Relaxed structures: Rb2NaMnO4

In Rb2NaMnO4, one Mn atom in 4 was replaced by Tc, Ru or Re. All runs used one cell of 32 atoms, in which the atoms and the lattice relaxed.

Rb2NaMnO4 (P21/m), spin-polarized, relaxed in r2SCAN:
{"group": "P2_1/m", "cell": {"a": 5.898, "b": 5.961, "c": 7.869, "beta": 92.42}, "sites": [["Mn", "2e", 0.202, 0.25, 0.7448], ["Na", "2e", 0.3792, 0.75, 0.0297], ["O", "2e", 0.0655, 0.75, 0.1854], ["O", "2e", 0.2004, 0.25, 0.5311], ["O", "4f", 0.3428, 0.022, 0.824], ["Rb", "2e", 0.1304, 0.25, 0.1753], ["Rb", "2e", 0.3043, 0.75, 0.5107]]}

Rb2NaMnO4 (P21/m), spin-polarized, relaxed in r2SCAN+rVV10:
{"group": "P2_1/m", "cell": {"a": 5.827, "b": 5.9, "c": 7.834, "beta": 92.26}, "sites": [["Mn", "2e", 0.2069, 0.25, 0.7437], ["Na", "2e", 0.3764, 0.75, 0.0275], ["O", "2e", 0.0613, 0.75, 0.1814], ["O", "2e", 0.1985, 0.25, 0.5291], ["O", "4f", 0.3523, 0.0199, 0.8198], ["Rb", "2e", 0.1382, 0.25, 0.1765], ["Rb", "2e", 0.3041, 0.75, 0.5069]]}

Tc substituting for Mn in Rb2NaMnO4 (P21/m), 1 in 4, spin-polarized, relaxed in r2SCAN:
32
Lattice="5.94 5.9906 -0.0229 5.94 -5.9906 -0.0229 -5.6001 0 -7.8931" pbc="T T T"
Na 2.583 -1.509 -7.662
Na -3.357 -1.486 -7.639
Rb 1.032 -4.493 -6.584
O -1.729 -2.859 -6.498
O 4.201 -2.857 -6.531
O -1.739 -0.138 -6.508
O 4.211 -0.137 -6.521
Rb 0.997 1.498 -6.502
O 0.67 -1.481 -6.44
O 0.67 4.477 -6.44
Mn -0.929 -1.494 -5.882
Mn 5.011 -1.501 -5.905
O -0.987 -1.494 -4.2
O 4.953 -1.501 -4.223
Rb 4.329 -4.493 -4.093
Rb 4.279 1.498 -4.104
Rb 1.988 -1.454 -3.884
O 7.312 1.498 -3.905
Rb 1.988 4.449 -3.884
O 1.359 1.498 -3.703
Tc 7.23 1.498 -2.096
Mn 1.261 1.498 -2.019
O 5.589 -4.493 -1.524
O 5.518 1.498 -1.472
O 2.23 -3.072 -1.379
Rb 5.15 -1.563 -1.394
O 2.042 0.139 -1.373
O 8.17 0.077 -1.402
O 2.042 2.857 -1.373
Rb 5.15 4.558 -1.394
Na 3.649 1.498 -0.229
Na 9.667 1.498 -0.235

Tc substituting for Mn in Rb2NaMnO4 (P21/m), 1 in 4, spin-polarized, relaxed in PBEsol (doubtful):
32
Lattice="5.9966 5.9777 -0.0353 5.9966 -5.9777 -0.0353 -5.6366 0 -7.8012" pbc="T T T"
Na -3.322 -1.483 -7.51
Na 2.675 -1.506 -7.545
Rb 0.956 -4.483 -6.553
O -1.631 -2.85 -6.471
O 4.35 -2.858 -6.499
O -1.646 -0.13 -6.464
O 4.366 -0.139 -6.506
Rb 0.928 1.494 -6.474
O 0.755 -1.469 -6.305
O 0.755 4.458 -6.305
Mn -0.864 -1.488 -5.801
Mn 5.133 -1.501 -5.836
O 5.002 -1.491 -4.157
Rb 4.362 -4.483 -4.103
O -0.994 -1.498 -4.122
Rb 4.297 1.494 -4.14
O 7.4 1.494 -3.917
Rb 2.03 -1.446 -3.796
Rb 2.03 4.435 -3.796
O 1.389 1.494 -3.697
Tc 7.223 1.494 -2.125
Mn 1.221 1.494 -2.019
O 5.587 -4.483 -1.584
O 5.494 1.494 -1.565
O 8.127 0.091 -1.36
O 8.127 2.898 -1.36
Rb 5.334 -1.559 -1.35
O 1.97 0.133 -1.334
O 1.97 2.856 -1.334
Rb 5.334 4.548 -1.35
Na 3.64 1.494 -0.276
Na 9.708 1.494 -0.298

Tc substituting for Mn in Rb2NaMnO4 (P21/m), 1 in 4, spin-polarized, relaxed in HSE06 (doubtful):
32
Lattice="6.0208 6.0459 -0.0381 6.0208 -6.0459 -0.0381 -5.656 0 -7.8901" pbc="T T T"
Na 2.65 -1.522 -7.661
Na -3.371 -1.501 -7.623
Rb 1.023 -4.534 -6.591
O 4.343 -2.863 -6.585
O 4.365 -0.157 -6.579
O -1.656 -2.866 -6.541
O -1.678 -0.16 -6.547
Rb 0.977 1.511 -6.527
O 0.715 -1.486 -6.4
O 0.715 4.509 -6.4
Mn -0.892 -1.506 -5.897
Mn 5.128 -1.517 -5.935
O 5.012 -1.514 -4.268
O -1.009 -1.508 -4.229
Rb 4.344 1.511 -4.167
Rb 4.394 -4.534 -4.149
Rb 2.023 -1.461 -3.856
O 7.453 1.511 -3.905
Rb 2.023 4.484 -3.856
O 1.405 1.511 -3.682
Tc 7.297 1.511 -2.114
Mn 1.249 1.511 -2.014
O 5.65 -4.534 -1.585
O 5.575 1.511 -1.547
Rb 5.29 -1.581 -1.398
O 8.189 0.096 -1.383
Rb 5.29 4.604 -1.398
O 2.169 -3.119 -1.345
O 2.002 0.161 -1.345
O 2.002 2.862 -1.345
Na 3.694 1.511 -0.268
Na 9.782 1.511 -0.284

Ru substituting for Mn in Rb2NaMnO4 (P21/m), 1 in 4, spin-polarized, relaxed in r2SCAN:
32
Lattice="5.9737 5.9901 -0.028 5.9737 -5.9901 -0.028 -5.6248 0 -7.8497" pbc="T T T"
Na -3.335 -1.507 -7.586
Na 2.639 -1.488 -7.614
Rb 0.973 -4.493 -6.591
O -1.66 -2.861 -6.505
O 4.285 -2.848 -6.509
O -1.689 -0.147 -6.481
O 4.313 -0.134 -6.533
Rb 1.021 1.498 -6.536
O 0.725 -1.48 -6.366
O 0.725 4.475 -6.366
Mn 5.088 -1.494 -5.873
Mn -0.885 -1.501 -5.845
O -0.985 -1.529 -4.164
O 4.989 -1.466 -4.192
Rb 4.243 1.498 -4.15
Rb 4.371 -4.493 -4.094
O 7.428 1.498 -3.926
Rb 2.026 -1.477 -3.814
Rb 2.026 4.472 -3.814
O 1.383 1.498 -3.692
Ru 7.119 1.498 -2.172
Mn 1.254 1.498 -2.012
O 5.607 -4.493 -1.549
O 5.457 1.498 -1.499
Rb 5.28 -1.55 -1.36
Rb 5.28 4.545 -1.36
O 2.019 0.138 -1.343
O 8.081 0.134 -1.344
O 2.019 2.857 -1.343
O 8.081 2.861 -1.344
Na 9.66 1.498 -0.31
Na 3.623 1.498 -0.204

Ru substituting for Mn in Rb2NaMnO4 (P21/m), 1 in 4, spin-polarized, relaxed in PBEsol:
32
Lattice="6.0311 5.9686 -0.0377 6.0311 -5.9686 -0.0377 -5.6656 0 -7.769" pbc="T T T"
Na -3.317 -1.503 -7.471
Na 2.715 -1.481 -7.509
Rb 0.924 -4.476 -6.554
O -1.59 -2.85 -6.471
O 4.421 -2.845 -6.488
O -1.61 -0.139 -6.45
O 4.441 -0.135 -6.509
Rb 0.97 1.492 -6.517
O 0.791 -1.478 -6.246
O 0.791 4.463 -6.246
Mn -0.836 -1.494 -5.775
Mn 5.195 -1.49 -5.812
Rb 4.245 1.492 -4.182
Rb 4.426 -4.476 -4.108
O -1.002 -1.522 -4.1
O 5.029 -1.463 -4.138
O 7.537 1.492 -3.925
Rb 2.057 -1.476 -3.733
O 1.405 1.492 -3.685
Rb 2.057 4.46 -3.733
Ru 7.133 1.492 -2.196
Mn 1.226 1.492 -2.009
O 5.624 -4.476 -1.593
O 5.441 1.492 -1.607
Rb 5.439 -1.53 -1.328
O 1.971 0.133 -1.312
O 8.051 0.154 -1.285
O 8.051 2.83 -1.285
O 1.971 2.851 -1.312
Rb 5.439 4.514 -1.328
Na 9.719 1.492 -0.354
Na 3.63 1.492 -0.251

Ru substituting for Mn in Rb2NaMnO4 (P21/m), 1 in 4, spin-polarized, relaxed in r2SCAN+rVV10:
32
Lattice="5.8824 5.9219 -0.0122 5.8824 -5.9219 -0.0122 -5.5595 0 -7.8424" pbc="T T T"
Na -3.343 -1.496 -7.609
Na 2.54 -1.465 -7.621
Rb 1.006 -4.441 -6.561
O 4.135 -0.116 -6.451
Rb 1.062 1.48 -6.476
O 4.135 3.077 -6.451
O 4.096 -2.826 -6.422
O 0.642 -1.457 -6.41
O -1.786 -0.135 -6.41
O 0.642 4.418 -6.41
Mn -0.944 -1.484 -5.822
Mn 4.939 -1.477 -5.834
O 4.916 -1.45 -4.151
O -0.966 -1.511 -4.139
Rb 4.195 1.48 -4.058
Rb 4.29 -4.441 -4.005
Rb 1.976 -1.462 -3.858
O 7.265 1.48 -3.911
Rb 1.976 4.423 -3.858
O 1.345 1.48 -3.698
Ru 7.065 1.48 -2.142
Mn 1.287 1.48 -2.015
O 5.57 -4.441 -1.478
O 2.212 -3.081 -1.384
Rb 5.086 -1.543 -1.368
O 2.083 0.123 -1.385
O 8.095 0.12 -1.397
O 5.441 1.48 -1.385
O 2.083 2.838 -1.385
Rb 5.086 4.504 -1.368
Na 3.596 1.48 -0.158
Na 9.559 1.48 -0.248

Ru substituting for Mn in Rb2NaMnO4 (P21/m), 1 in 4, spin-polarized, relaxed in HSE06:
32
Lattice="6.0512 6.0422 -0.0455 6.0512 -6.0422 -0.0455 -5.6747 0 -7.8493" pbc="T T T"
Na -3.356 -1.52 -7.576
Na 2.695 -1.501 -7.622
Rb 0.98 -4.532 -6.595
O 4.412 -2.854 -6.565
O 4.44 -0.155 -6.585
Rb 1.015 1.511 -6.564
O -1.611 -2.866 -6.539
O -1.639 -0.167 -6.52
O 0.756 -1.493 -6.342
O 0.756 4.514 -6.342
Mn -0.86 -1.514 -5.865
Mn 5.192 -1.507 -5.91
Rb 4.45 -4.532 -4.152
O -1.006 -1.54 -4.199
O 5.045 -1.482 -4.245
Rb 4.299 1.511 -4.209
O 7.577 1.511 -3.915
Rb 2.058 -1.484 -3.798
Rb 2.058 4.505 -3.798
O 1.428 1.511 -3.671
Ru 7.206 1.511 -2.188
Mn 1.253 1.511 -2.006
O 5.681 -4.532 -1.602
O 5.533 1.511 -1.569
Rb 5.395 -1.569 -1.373
Rb 5.395 4.59 -1.373
O 8.122 0.15 -1.337
O 1.997 0.16 -1.324
O 1.997 2.861 -1.324
O 8.122 2.871 -1.337
Na 9.77 1.511 -0.357
Na 3.68 1.511 -0.243

Re substituting for Mn in Rb2NaMnO4 (P21/m), 1 in 4, spin-polarized, relaxed in r2SCAN:
32
Lattice="6.1078 6.0655 0.142 5.8601 -5.8182 -0.1339 -5.676 -0.2947 -7.9474" pbc="T T T"
Na 2.523 -1.486 -7.898
Na -3.504 -1.721 -7.642
O 4.164 -2.864 -6.694
Rb 1.076 -4.488 -6.648
O -1.718 -2.985 -6.633
O 0.597 -1.486 -6.603
O -1.917 -0.28 -6.51
O 3.882 -0.189 -6.417
Rb 0.918 1.431 -6.397
O 0.59 4.507 -6.376
Mn -0.981 -1.598 -5.993
Mn 4.858 -1.496 -5.953
O -0.967 -1.656 -4.314
O 4.817 -1.651 -4.278
Rb 4.269 -4.54 -4.132
Rb 4.337 1.464 -4.062
Rb 1.916 -1.423 -4.015
Rb 2.095 4.31 -3.89
O 7.145 1.151 -3.713
O 1.369 1.464 -3.648
Mn 1.345 1.466 -1.963
Re 7.353 1.472 -1.956
O 8.794 0.384 -1.728
O 5.598 1.681 -1.557
O 5.621 -4.394 -1.518
Rb 5.081 -1.452 -1.48
O 2.216 0.119 -1.4
O 2.094 2.861 -1.338
Rb 5.361 4.584 -1.301
O 7.931 2.722 -0.763
Na 3.758 1.592 -0.227
Na 9.86 1.675 -0.063

Re substituting for Mn in Rb2NaMnO4 (P21/m), 1 in 4, spin-polarized, relaxed in PBEsol:
32
Lattice="6.1399 6.0569 0.1303 5.882 -5.8006 -0.1384 -5.6911 -0.2956 -7.8742" pbc="T T T"
Na 2.56 -1.471 -7.813
Na -3.488 -1.723 -7.557
O 4.224 -2.849 -6.651
Rb 1.018 -4.481 -6.61
O -1.67 -2.979 -6.584
O 0.634 -1.472 -6.514
O -1.884 -0.271 -6.451
O 3.956 -0.174 -6.373
Rb 0.873 1.431 -6.369
O 0.632 4.488 -6.289
Mn -0.953 -1.588 -5.922
Mn 4.913 -1.488 -5.891
O -0.963 -1.652 -4.243
O 4.832 -1.645 -4.218
Rb 4.293 -4.517 -4.107
Rb 4.364 1.473 -4.052
Rb 1.935 -1.397 -3.973
Rb 2.116 4.302 -3.84
O 7.146 1.135 -3.718
O 1.384 1.47 -3.651
Mn 1.333 1.463 -1.966
Re 7.369 1.47 -1.968
O 8.818 0.392 -1.754
O 5.614 1.679 -1.568
O 5.622 -4.387 -1.544
Rb 5.176 -1.456 -1.461
O 2.196 0.116 -1.393
O 2.061 2.861 -1.322
Rb 5.418 4.584 -1.281
O 7.937 2.713 -0.763
Na 3.753 1.591 -0.249
Na 9.886 1.686 -0.1

Re substituting for Mn in Rb2NaMnO4 (P21/m), 1 in 4, spin-polarized, relaxed in r2SCAN+rVV10:
32
Lattice="6.0566 6.0188 0.1544 5.7828 -5.745 -0.1491 -5.6133 -0.3249 -7.906" pbc="T T T"
Na 2.48 -1.479 -7.884
Na -3.482 -1.722 -7.61
O 4.096 -2.849 -6.657
Rb 1.1 -4.431 -6.619
O -1.73 -2.991 -6.584
O 0.575 -1.476 -6.592
O -1.951 -0.291 -6.444
O 3.762 -0.188 -6.354
Rb 0.948 1.403 -6.361
O 0.574 4.49 -6.362
Mn -0.99 -1.602 -5.955
Mn 4.781 -1.473 -5.926
O -0.947 -1.668 -4.277
O 4.781 -1.635 -4.252
Rb 4.221 -4.494 -4.124
Rb 1.898 -1.427 -4.002
Rb 4.284 1.437 -4.018
Rb 2.091 4.262 -3.887
O 7.076 1.148 -3.703
O 1.345 1.446 -3.642
Mn 1.351 1.449 -1.959
Re 7.294 1.467 -1.949
O 8.739 0.387 -1.726
O 5.561 -4.348 -1.505
Rb 4.991 -1.428 -1.48
O 5.542 1.665 -1.536
O 2.244 0.107 -1.421
O 2.102 2.846 -1.347
Rb 5.318 4.533 -1.292
O 7.871 2.728 -0.768
Na 3.73 1.581 -0.211
Na 9.776 1.669 -0.043

Re substituting for Mn in Rb2NaMnO4 (P21/m), 1 in 4, spin-polarized, relaxed in HSE06:
32
Lattice="6.1523 6.0925 0.1226 5.9619 -5.9036 -0.1164 -5.7438 -0.2438 -7.9605" pbc="T T T"
Na 2.585 -1.506 -7.865
Na -3.523 -1.708 -7.647
Rb 1.031 -4.55 -6.656
O -1.676 -2.962 -6.664
O 4.269 -2.874 -6.712
O 0.633 -1.486 -6.576
O -1.85 -0.269 -6.567
O 4.064 -0.203 -6.472
Rb 0.878 1.469 -6.415
O 0.607 4.511 -6.338
Mn -0.954 -1.584 -6.014
Mn 4.964 -1.53 -5.955
O 4.845 -1.674 -4.293
O -0.99 -1.627 -4.346
Rb 4.326 -4.593 -4.128
Rb 4.396 1.484 -4.102
Rb 1.934 -1.423 -3.996
Rb 2.102 4.361 -3.868
O 7.221 1.148 -3.719
O 1.4 1.481 -3.636
Mn 1.329 1.481 -1.964
Re 7.409 1.466 -1.968
O 8.818 0.353 -1.723
O 5.66 1.694 -1.592
O 5.699 -4.448 -1.546
Rb 5.216 -1.499 -1.48
O 2.154 0.133 -1.372
O 2.071 2.859 -1.325
Rb 5.396 4.623 -1.302
O 7.988 2.688 -0.762
Na 3.789 1.589 -0.25
Na 9.947 1.653 -0.098
